Relaxed structures: YPdAl

Films of YPdAl with (10-10) faces were cut to different thicknesses. Each has the bulk's composition, and bare surfaces. Indices refer to the conventional cell of the ordered crystal (P-62m). The in-plane lattice was held at the bulk's, and all atoms relaxed.

YPdAl (P-62m), relaxed in PBE (Quantum ESPRESSO):
{"group": "P-62m", "cell": {"a": 7.173, "c": 4.065}, "sites": [["Al", "3f", 0, 0.2372, 0], ["Pd", "1b", 0, 0, 0.5], ["Pd", "2c", "1/3", "2/3", 0], ["Y", "3g", 0, 0.5842, 0.5]]}

The (10-10) surface of YPdAl (P-62m), 6.2 Å film, relaxed in PBE (Quantum ESPRESSO):
9
Lattice="7.1736 0 0 0 4.0653 0 0 0 18.1616" pbc="T T F"
Y 2.099 2.033 6.668
Pd 0.015 0 7.143
Al 4.502 0 7.629
Al 1.836 0 9.081
Pd 3.492 2.033 9.081
Y 6.548 2.033 9.081
Al 4.502 0 10.533
Pd 0.015 0 11.019
Y 2.099 2.033 11.494

The (10-10) surface of YPdAl (P-62m), 12.4 Å film, relaxed in PBE (Quantum ESPRESSO):
18
Lattice="7.1736 0 0 0 4.0653 0 0 0 24.3707" pbc="T T F"
Y 2.183 2.033 6.676
Pd 0.045 0 7.14
Al 4.496 0 7.607
Al 1.859 0 9.09
Pd 3.541 2.033 9.146
Y 6.55 2.033 9.051
Al 4.424 0 10.554
Pd 7.139 0 11.137
Y 2.045 2.033 11.674
Y 5.631 2.033 12.696
Pd 3.552 0 13.233
Al 0.837 0 13.817
Pd 7.128 2.033 15.224
Al 5.446 0 15.281
Y 2.963 2.033 15.319
Al 0.909 0 16.763
Pd 3.632 0 17.231
Y 5.77 2.033 17.695

The (10-10) surface of YPdAl (P-62m), 18.6 Å film, relaxed in PBE (Quantum ESPRESSO):
27
Lattice="7.1736 0 0 0 4.0653 0 0 0 30.5799" pbc="T T F"
Y 2.191 2.033 6.682
Pd 0.059 0 7.133
Al 4.509 0 7.613
Al 1.861 0 9.095
Pd 3.543 2.033 9.147
Y 6.56 2.033 9.054
Al 4.446 0 10.556
Pd 7.152 0 11.139
Y 2.053 2.033 11.684
Y 5.665 2.033 12.716
Pd 3.568 0 13.216
Al 0.82 0 13.817
Al 5.454 0 15.29
Y 2.957 2.033 15.29
Pd 7.161 2.033 15.29
Al 0.82 0 16.763
Pd 3.568 0 17.363
Y 5.665 2.033 17.864
Y 2.053 2.033 18.896
Pd 7.152 0 19.441
Al 4.446 0 20.024
Pd 3.543 2.033 21.433
Al 1.861 0 21.485
Y 6.56 2.033 21.526
Al 4.509 0 22.967
Pd 0.059 0 23.447
Y 2.191 2.033 23.898
